Relaxed structures: Cs2AgInBr6

One point defect at a time was put into Cs2AgInBr6: In vacancy; Ag-on-In antisite. The perfect cell has 40 atoms. Its lattice was held, and the atoms relaxed.

Cs2AgInBr6 (Fm-3m), relaxed in LDA (CP2K):
{"group": "Fm-3m", "cell": {"a": 10.782}, "sites": [["Ag", "4b", 0, 0, 0.5], ["Br", "24e", 0, 0, 0.2483], ["Cs", "8c", 0.25, 0.25, 0.25], ["In", "4a", 0, 0, 0]]}

A neutral In vacancy in Cs2AgInBr6 (Fm-3m), 40-atom cell, spin-polarized, relaxed in r2SCAN (VASP):
{"group": "Pm-3m", "cell": {"a": 11.065}, "sites": [["Ag", "1b", 0.5, 0.5, 0.5], ["Ag", "3d", 0, 0, 0.5], ["Br", "6e", 0, 0, 0.2703], ["Br", "6f", 0.2446, 0.5, 0.5], ["Br", "12h", 0, 0.2571, 0.5], ["Cs", "8g", 0.2454, 0.2454, 0.2454], ["In", "3c", 0, 0.5, 0.5]]}

A neutral In vacancy in Cs2AgInBr6 (Fm-3m), 40-atom cell, spin-polarized, relaxed in PBEsol (GPAW):
{"group": "Pm-3m", "cell": {"a": 10.919}, "sites": [["Ag", "1b", 0.5, 0.5, 0.5], ["Ag", "3d", 0, 0, 0.5], ["Br", "6e", 0, 0, 0.2689], ["Br", "6f", 0.2482, 0.5, 0.5], ["Br", "12h", 0, 0.2555, 0.5], ["Cs", "8g", 0.2445, 0.2445, 0.2445], ["In", "3c", 0, 0.5, 0.5]]}

A neutral In vacancy in Cs2AgInBr6 (Fm-3m), 40-atom cell, spin-polarized, relaxed in LDA (CP2K):
{"group": "Pm-3m", "cell": {"a": 10.782}, "sites": [["Ag", "1b", 0.5, 0.5, 0.5], ["Ag", "3d", 0, 0, 0.5], ["Br", "6e", 0, 0, 0.2649], ["Br", "6f", 0.2494, 0.5, 0.5], ["Br", "12h", 0, 0.2539, 0.5], ["Cs", "8g", 0.244, 0.244, 0.244], ["In", "3c", 0, 0.5, 0.5]]}

A neutral Ag-on-In antisite in Cs2AgInBr6 (Fm-3m), 40-atom cell, relaxed in r2SCAN (VASP):
{"group": "Pm-3m", "cell": {"a": 11.065}, "sites": [["Ag", "1a", 0, 0, 0], ["Ag", "1b", 0.5, 0.5, 0.5], ["Ag", "3d", 0, 0, 0.5], ["Br", "6e", 0, 0, 0.2527], ["Br", "6f", 0.2439, 0.5, 0.5], ["Br", "12h", 0, 0.2558, 0.5], ["Cs", "8g", 0.2475, 0.2475, 0.2475], ["In", "3c", 0, 0.5, 0.5]]}

A neutral Ag-on-In antisite in Cs2AgInBr6 (Fm-3m), 40-atom cell, relaxed in PBEsol (GPAW):
{"group": "Pm-3m", "cell": {"a": 10.919}, "sites": [["Ag", "1a", 0, 0, 0], ["Ag", "1b", 0.5, 0.5, 0.5], ["Ag", "3d", 0, 0, 0.5], ["Br", "6e", 0, 0, 0.253], ["Br", "6f", 0.247, 0.5, 0.5], ["Br", "12h", 0, 0.2538, 0.5], ["Cs", "8g", 0.2466, 0.2466, 0.2466], ["In", "3c", 0, 0.5, 0.5]]}

A neutral Ag-on-In antisite in Cs2AgInBr6 (Fm-3m), 40-atom cell, relaxed in LDA (CP2K):
{"group": "Pm-3m", "cell": {"a": 10.782}, "sites": [["Ag", "1a", 0, 0, 0], ["Ag", "1b", 0.5, 0.5, 0.5], ["Ag", "3d", 0, 0, 0.5], ["Br", "6e", 0, 0, 0.2524], ["Br", "6f", 0.2482, 0.5, 0.5], ["Br", "12h", 0, 0.2525, 0.5], ["Cs", "8g", 0.2465, 0.2465, 0.2465], ["In", "3c", 0, 0.5, 0.5]]}
